Relaxed structures: Y2OIBr

In Y2OIBr, every Y atom was replaced by Sc, La, Gd or Lu. Each began in the structure of Y2OIBr, and the atoms and the lattice relaxed within its symmetry.

Sc2OIBr (C2/m), relaxed in rev-vdW-DF2 (VASP):
{"group": "C2/m", "cell": {"a": 19.729, "b": 3.727, "c": 6.401, "beta": 94.96}, "sites": [["Br", "4i", 0.0904, 0.5, 0.2189], ["I", "4i", 0.0846, 0, 0.7089], ["O", "4i", 0.2112, 0, 0.0841], ["Sc", "4i", 0.183, 0, 0.3854], ["Sc", "4i", 0.185, 0.5, 0.9218]]}

La2OIBr (C2/m), relaxed in rev-vdW-DF2 (VASP):
{"group": "C2/m", "cell": {"a": 21.211, "b": 4.193, "c": 7.205, "beta": 95.29}, "sites": [["Br", "4i", 0.0789, 0.5, 0.1972], ["I", "4i", 0.0764, 0, 0.6997], ["La", "4i", 0.1723, 0, 0.3733], ["La", "4i", 0.1805, 0.5, 0.9173], ["O", "4i", 0.2074, 0, 0.0746]]}

Lu2OIBr (C2/m), relaxed in rev-vdW-DF2 (VASP):
{"group": "C2/m", "cell": {"a": 20.359, "b": 3.858, "c": 6.549, "beta": 92.54}, "sites": [["Br", "4i", 0.0906, 0.5, 0.2379], ["I", "4i", 0.0788, 0, 0.7287], ["Lu", "4i", 0.1821, 0, 0.4], ["Lu", "4i", 0.1834, 0.5, 0.9191], ["O", "4i", 0.2095, 0, 0.0814]]}

Sc2OIBr (C2/m), held on the lattice of Y2OIBr, relaxed in r2SCAN+D3(BJ) (VASP):
{"group": "C2/m", "cell": {"a": 20.638, "b": 3.957, "c": 6.732, "beta": 93.81}, "sites": [["Br", "4i", 0.1027, 0.5, 0.2342], ["I", "4i", 0.0985, 0, 0.7186], ["O", "4i", 0.214, 0, 0.0863], ["Sc", "4i", 0.188, 0, 0.3807], ["Sc", "4i", 0.189, 0.5, 0.9335]]}

Sc2OIBr (C2/m), held on the lattice of Y2OIBr, relaxed in rev-vdW-DF2 (VASP):
{"group": "C2/m", "cell": {"a": 20.596, "b": 3.944, "c": 6.715, "beta": 94.15}, "sites": [["Br", "4i", 0.0979, 0.5, 0.238], ["I", "4i", 0.1014, 0, 0.7254], ["O", "4i", 0.2155, 0, 0.0942], ["Sc", "4i", 0.1883, 0.5, 0.9568], ["Sc", "4i", 0.1885, 0, 0.3828]]}
